Pb4CdS4Te (I4/m)

This crystal was built from Pb4HgS4Te (I4/m; itself made from PbS by substitution) by replacing Hg by Cd.

Method
VASP relaxed the cell in r2SCAN, with PBE PAW potentials (S, Cd, Te, Pb_d), a 450 eV cutoff, Gaussian smearing of 0.1 eV. That geometry also served for the hybrid HSE06 (VASP). A copy was also relaxed with PBEsol (VASP).

Computing times, on virtual CPUs of a shared Intel Xeon server
Method | k-points | One run
r2SCAN (VASP) | 6×6×6 | not given
r2SCAN (GPAW) | 6×6×6 | 17 min on 8 CPUs
PBEsol (VASP) | 6×6×6 | not given
mBEEF (VASP) | 6×6×6 | not given
revTPSS (VASP) | 6×6×6 | not given
HSE06 (VASP) | 6×6×6 | not given
One run is the wall time to compute the 10-atom cell from scratch, at fixed geometry with those k-points, plus any analysis of its bands, orbitals and charges, which differs between methods. HSE06 (VASP) takes its exact exchange from every second k-point along each axis.

Spin-orbit coupling is left out of the properties listed below, though the crystal holds Pb and Te. The formation energy's elemental references include the S8 molecule.

Properties
Property | Method and value
Band gap (eV) | r2SCAN gives 0.92, HSE06 gives 1.23, PBEsol gives 0.46
Formation energy (eV/atom) | r2SCAN gives −0.606, PBEsol gives −0.470
Volume per atom (Å³) | r2SCAN gives 27.16, PBEsol gives 26.08
Harmonic-mean electron mass (m_e) | r2SCAN gives 0.234, PBEsol gives 0.215

In r2SCAN the gap is indirect; the valence edge is mainly S p and Pb s; the conduction edge is mainly Cd s and Pb p.

Stability
At 0 K, the machine-learned potential MACE-MPA-0 finds it unstable, with imaginary vibration at the zone centre (down to 41i cm⁻¹).

Structure
data_Pb4CdS4Te
_symmetry_space_group_name_H-M 'I4/m'
_symmetry_Int_Tables_number 87
_cell_length_a 9.531
_cell_length_b 9.531
_cell_length_c 5.98
_cell_angle_alpha 90
_cell_angle_beta 90
_cell_angle_gamma 90
loop_
_atom_site_label
_atom_site_fract_x
_atom_site_fract_y
_atom_site_fract_z
S1 0.223 0.395 0
Te1 0 0 0
Cd1 0 0 0.5
Pb1 0.3124 0.1151 0

Cd has 4 S at 2.82 and 2 Te at 2.99 Å.